Relaxed structures: MgScPt

One point defect at a time was put into MgScPt: Sc-on-Mg antisite; Pt vacancy. The perfect cell has 24 atoms. Its lattice was held, and the atoms relaxed.

MgScPt (Pnma), relaxed in PBEsol:
{"group": "Pnma", "cell": {"a": 6.602, "b": 4.091, "c": 8.268}, "sites": [["Mg", "4c", 0.1393, 0.25, 0.5599], ["Pt", "4c", 0.2345, 0.25, 0.8735], ["Sc", "4c", 0.0368, 0.25, 0.1708]]}

A neutral Sc-on-Mg antisite in MgScPt (Pnma), 24-atom cell, relaxed in r2SCAN:
24
Lattice="-6.6696 4.1146 0 6.6696 4.1146 0 0 -4.1146 -8.2851" pbc="T T T"
Sc -2.353 1.029 -7.801
Mg 4.231 1.029 -7.753
Pt -4.981 1.029 -7.255
Pt 1.504 1.029 -7.254
Sc -0.177 -1.108 -6.853
Sc -0.177 3.165 -6.853
Sc 3.096 3.016 -5.54
Sc -3.573 3.156 -5.54
Pt -1.817 1.029 -5.19
Pt 4.971 1.029 -5.165
Mg 0.85 1.029 -4.662
Mg 0.971 5.143 -4.645
Mg -0.944 -1.018 -3.628
Mg -0.944 3.075 -3.628
Pt -4.946 3.11 -3.115
Pt 1.723 3.062 -3.115
Sc -3.151 1.029 -2.759
Sc 3.534 1.029 -2.756
Sc 0.218 5.143 -1.467
Sc 0.292 1.029 -1.397
Pt -1.564 3.052 -0.999
Pt 5.106 3.119 -0.999
Mg -4.27 3.029 -0.524
Mg 2.4 3.143 -0.524

A neutral Sc-on-Mg antisite in MgScPt (Pnma), 24-atom cell, relaxed in PBEsol:
24
Lattice="-6.6016 4.0915 0 6.6016 4.0915 0 0 -4.0915 -8.2681" pbc="T T T"
Sc -2.311 1.023 -7.793
Mg 4.188 1.023 -7.741
Pt -4.926 1.023 -7.229
Pt 1.467 1.023 -7.236
Sc -0.189 -1.11 -6.829
Sc -0.189 3.156 -6.829
Sc 3.051 2.996 -5.542
Sc -3.55 3.141 -5.542
Pt -1.827 1.023 -5.191
Pt 4.909 1.023 -5.162
Mg 0.841 1.023 -4.653
Mg 0.972 5.114 -4.632
Mg -0.947 -1.009 -3.623
Mg -0.947 3.055 -3.623
Pt 1.718 3.041 -3.101
Pt -4.884 3.096 -3.101
Sc -3.111 1.023 -2.743
Sc 3.511 1.023 -2.742
Sc 0.232 5.114 -1.475
Sc 0.301 1.023 -1.398
Pt -1.528 3.036 -0.999
Pt 5.074 3.101 -0.999
Mg -4.229 3.017 -0.519
Mg 2.372 3.12 -0.519

A neutral Pt vacancy in MgScPt (Pnma), 24-atom cell, relaxed in r2SCAN:
23
Lattice="-6.6696 4.1146 0 6.6696 4.1146 0 0 -4.1146 -8.2851" pbc="T T T"
Mg 4.179 1.029 -7.752
Mg -2.208 1.029 -7.666
Pt 1.481 1.029 -7.278
Pt -4.857 1.029 -7.167
Sc -0.151 -1.244 -6.929
Sc -0.151 3.301 -6.929
Sc 2.997 -0.899 -5.581
Sc 2.997 2.957 -5.581
Pt 4.953 1.029 -5.181
Mg 0.765 1.029 -4.714
Mg 0.97 5.143 -4.608
Mg -0.98 -1.008 -3.66
Mg -0.98 3.066 -3.66
Pt 1.743 3.044 -3.126
Pt -4.926 3.128 -3.126
Sc 3.576 1.029 -2.724
Sc -3.179 1.029 -2.554
Sc 0.237 1.029 -1.509
Sc 0.23 5.143 -1.443
Pt -1.56 3.036 -1.019
Pt 5.109 3.136 -1.019
Mg 2.432 3.049 -0.502
Mg -4.237 3.123 -0.502

A neutral Pt vacancy in MgScPt (Pnma), 24-atom cell, relaxed in PBEsol:
23
Lattice="-6.6016 4.0915 0 6.6016 4.0915 0 0 -4.0915 -8.2681" pbc="T T T"
Mg 4.134 1.023 -7.742
Mg -2.15 1.023 -7.621
Pt 1.44 1.023 -7.267
Pt -4.805 1.023 -7.141
Sc -0.155 -1.252 -6.91
Sc -0.155 3.297 -6.91
Sc 2.956 -0.89 -5.576
Sc 2.956 2.936 -5.576
Pt 4.89 1.023 -5.176
Mg 0.757 1.023 -4.708
Mg 0.965 5.114 -4.592
Mg -0.989 -0.988 -3.663
Mg -0.989 3.033 -3.663
Pt 1.734 3.019 -3.114
Pt -4.868 3.118 -3.114
Sc 3.556 1.023 -2.704
Sc -3.145 1.023 -2.537
Sc 0.244 1.023 -1.516
Sc 0.234 5.114 -1.461
Pt -1.529 3.02 -1.023
Pt 5.073 3.117 -1.023
Mg 2.401 3.029 -0.5
Mg -4.201 3.108 -0.5
